Relaxed structures: InGaSSe

Films of InGaSSe with (100) faces were cut to different thicknesses. Each has the bulk's composition, and bare surfaces. Indices refer to the conventional cell of the ordered crystal (Pmn21). The in-plane lattice was held at the bulk's, and all atoms relaxed.

InGaSSe (Pmn21), relaxed in LDA (CP2K):
{"group": "Pmn2_1", "cell": {"a": 3.83, "b": 4.464, "c": 10.31}, "sites": [["Ga", "2a", 0, 0.1045, 0.8789], ["In", "2a", 0, 0.3299, 0.1132], ["S", "2a", 0, 0.2077, 0.3536], ["Se", "2a", 0, 0.2675, 0.6542]]}

The (100) surface of InGaSSe (Pmn21), 3.9 Å film, relaxed in PBEsol (GPAW):
8
Lattice="4.5015 0 0 0 10.3769 0 0 0 14.9329" pbc="T T F"
Se 1.125 8.149 5.905
S 1.125 2.084 6.259
In 3.376 9.143 7.035
Ga 3.376 1.377 7.163
Ga 1.125 6.566 7.77
In 1.125 3.955 7.898
S 3.376 7.273 8.674
Se 3.376 2.96 9.028

The (100) surface of InGaSSe (Pmn21), 3.9 Å film, relaxed in LDA (CP2K):
8
Lattice="4.4643 0 0 0 10.309 0 0 0 14.9329" pbc="T T F"
Se 1.116 8.105 5.92
S 1.116 2.048 6.289
In 3.348 9.095 7.048
Ga 3.348 1.369 7.18
Ga 1.116 6.524 7.753
In 1.116 3.941 7.885
S 3.348 7.203 8.644
Se 3.348 2.951 9.013

The (100) surface of InGaSSe (Pmn21), 5.8 Å film, relaxed in PBEsol (GPAW):
12
Lattice="4.5015 0 0 0 10.3769 0 0 0 16.8657" pbc="T T F"
Se 1.474 8.704 6.196
S 0.828 1.527 6.429
In 1.008 3.901 6.718
Ga 0.851 6.569 6.83
Ga 4.163 1.201 8.433
Se 3.227 3.555 8.433
S 3.607 6.799 8.433
In 2.805 9.305 8.433
Ga 0.851 6.569 10.035
In 1.008 3.901 10.147
S 0.828 1.527 10.437
Se 1.474 8.704 10.67

The (100) surface of InGaSSe (Pmn21), 5.8 Å film, relaxed in LDA (CP2K):
12
Lattice="4.4643 0 0 0 10.309 0 0 0 16.8657" pbc="T T F"
Se 1.477 8.635 6.206
S 0.817 1.503 6.462
In 0.992 3.88 6.721
Ga 0.825 6.533 6.83
Ga 4.127 1.205 8.433
Se 3.195 3.533 8.433
S 3.604 6.759 8.433
In 2.794 9.255 8.433
Ga 0.825 6.533 10.035
In 0.992 3.88 10.145
S 0.817 1.503 10.404
Se 1.477 8.635 10.66

The (100) surface of InGaSSe (Pmn21), 7.7 Å film, relaxed in PBEsol (GPAW):
16
Lattice="4.5015 0 0 0 10.3769 0 0 0 18.7983" pbc="T T F"
Se 1.224 8.606 6.169
S 1.097 1.635 6.314
In 1.233 3.907 7.116
Ga 1.107 6.5 7.285
In 3.363 9.225 7.709
Ga 4.209 1.305 8.101
S 3.469 6.766 8.501
Se 3.408 3.564 8.652
Se 1.093 8.753 10.146
S 1.032 1.578 10.298
Ga 0.292 6.494 10.697
In 1.138 4.036 11.09
Ga 3.394 1.311 11.513
In 3.268 9.095 11.683
S 3.404 6.823 12.485
Se 3.277 3.417 12.629

The (100) surface of InGaSSe (Pmn21), 7.7 Å film, relaxed in LDA (CP2K):
16
Lattice="4.4643 0 0 0 10.309 0 0 0 18.7983" pbc="T T F"
Se 1.208 8.559 6.199
S 1.083 1.595 6.368
In 1.224 3.882 7.106
Ga 1.071 6.459 7.266
In 3.335 9.177 7.741
Ga 4.179 1.306 8.133
S 3.45 6.711 8.492
Se 3.379 3.547 8.649
Se 1.085 8.701 10.15
S 1.013 1.556 10.306
Ga 0.285 6.46 10.665
In 1.129 4.023 11.057
Ga 3.393 1.305 11.532
In 3.239 9.037 11.692
S 3.381 6.749 12.43
Se 3.256 3.405 12.599
